Hg2Ge2SeS (Fmm2)

Hg2Ge2SeS was built from HgGeS (P21/m) by making a 1 + 1 superlattice of S and Se (100) planes (on the ordered crystal's own axes), then rearranging the Se and S atoms into a pattern of space group Fmm2.

The geometry is from PBEsol (VASP, 500 eV cutoff) under symmetry constraints. Values from the machine-learned potential PET-OMat-S follow a separate relaxation.

Computing times, on virtual CPUs of a shared Intel Xeon server
Method | k-points | One run
PBEsol (VASP) | 3×3×3 | not given
SCAN+rVV10 (VASP) | 3×3×3 | not given
r2SCAN (GPAW) | 3×3×3 | 44 min on 8 CPUs
HSE06 (VASP) | 2×2×2 | not given
PET-OMat-S | n/a | under 1 s on 1 CPU
One run is the wall time to compute the 24-atom cell from scratch, at fixed geometry with those k-points, plus any analysis of its bands, orbitals and charges, which differs between methods.

A machine-learned potential finds that this structure, once disturbed, distorts and gains at least 9 meV per atom. The formation energy's elemental references include the S8 molecule.

data_Hg2Ge2SeS
_symmetry_space_group_name_H-M 'Fmm2'
_symmetry_Int_Tables_number 42
_cell_length_a 10.831
_cell_length_b 14.501
_cell_length_c 14.552
_cell_angle_alpha 90
_cell_angle_beta 90
_cell_angle_gamma 90
loop_
_atom_site_label
_atom_site_fract_x
_atom_site_fract_y
_atom_site_fract_z
Se1 0 0.3718 0.1314
S1 0 0.1251 0.1176
S2 0.25 0.25 0.009
Se2 0.25 0 0.0016
Ge1 0.245 0.128 0.1238
Ge2 0 0.2474 0.0048
Ge3 0 0 0.005
Ge4 0 0 0.5098
Hg1 0 0.3757 0.3401
Hg2 0 0.1203 0.3359
Hg3 0.25 0.25 0.2953
Hg4 0.25 0 0.289

Property | Method and value
Formation energy (eV/atom) | PBEsol gives −0.124, PET-OMat-S gives −0.146
Volume per atom (Å³) | PBEsol gives 23.81, PET-OMat-S gives 28.25

It has no band gap in PBEsol. The hybrid r2SCAN0 in the program VASP has no result, as it ends with partly filled bands, in which exact exchange at long range can trap a run.

At 0 K, PET-OMat-S finds it unstable, with imaginary vibration at the zone centre (down to 104i cm⁻¹).